Tetragonal MnPtP from first principles

This crystal was derived from MnNiP (P4/nmm) by replacing Ni by Pt.

PBEsol: plane-wave DFT (VASP), gave the structure
HSE06: hybrid DFT (VASP), at the PBEsol geometry

Computing times, on virtual CPUs of a shared Intel Xeon server
Method | k-points | One run
PBEsol (VASP) | 12×12×7 | not given
r2SCAN+rVV10 (VASP) | 12×12×7 | not given
HSE06 (VASP) | 10×10×6 | not given
PBEsol+DMFT (w2dynamics) | 14×14×10 | 6.1 min on 8 CPUs
One run is the wall time to compute the 6-atom cell from scratch, at fixed geometry with those k-points, plus any analysis of its bands, orbitals and charges, which differs between methods. HSE06 (VASP) takes its exact exchange from every second k-point along each axis. DMFT's k-points and times are for primitive cells, which can have fewer atoms, and one run covers its bands and all the iterations of its loop.

A machine-learned potential finds that this structure, once disturbed, distorts and gains at least 179 meV per atom. The formation energy's elemental references include antiferromagnetic fcc Mn and orthorhombic P. The anisotropy is the energy with the spins across an axis, as a mean over such directions, less that with them along it. Here that axis is the crystal's main axis of symmetry. It is the spin-orbit part alone, with no dipolar or shape energy, for a perfectly ordered crystal at 0 K, from the magnetic force theorem on a finer k-mesh than the one listed (in the first method, 18×18×11). In tests on 17 metals, PBEsol gave the measured sign for 16, but came within a factor of two for only 10. HSE06 tends to make a metal's bands too wide and its moments too large, so a GGA is often nearer to measurement. Bulk MnPtP was computed with parallel spins. At its relaxed geometry under PBEsol, the lower of two antiparallel starts ends about 30 meV per magnetic atom higher, and no other order was tried.

The crystal is tetragonal (P4/nmm). Its primitive cell in extended XYZ format, in Å:
6
Lattice="3.6906 0 0 0 3.6906 0 0 0 5.9786" pbc="T T T"
P 1.845 0 4.314
P 0 1.845 1.665
Mn 1.845 0 2.208
Mn 0 1.845 3.771
Pt 0 0 0
Pt 1.845 1.845 0

Property | PBEsol | HSE06
Formation energy (eV/atom) | −0.200 | n/a
Spin moment per atom (μB) | 0.68 | 1.30
Volume per atom (Å³) | 13.57 | n/a
Magnetocrystalline anisotropy (positive for an easy axis), in meV/atom | −0.317 | n/a

It has no band gap in PBEsol, and the states at the Fermi level are mainly Mn d and Pt d. It has none in HSE06 either. The machine-learned potential MACE-MPA-0 disagrees on the volume per atom, giving 14.66 Å³. Dynamical mean-field theory (PBEsol+DMFT in w2dynamics; U = 6 eV and J = 0.76 eV on Mn d; a static U of 2 eV on P p) describes the paramagnet at 600 K. Such results depend on U and J, and some true Mott insulators stay metals. The paramagnet is a bad metal, in which d electrons of Mn scatter too strongly to form quasiparticles, so it has no mass enhancement. It has unscreened d moments of up to 2.7 μB.

At 0 K, the machine-learned potential MACE-MPA-0 finds it unstable, with imaginary vibration at the zone centre (down to 65i cm⁻¹).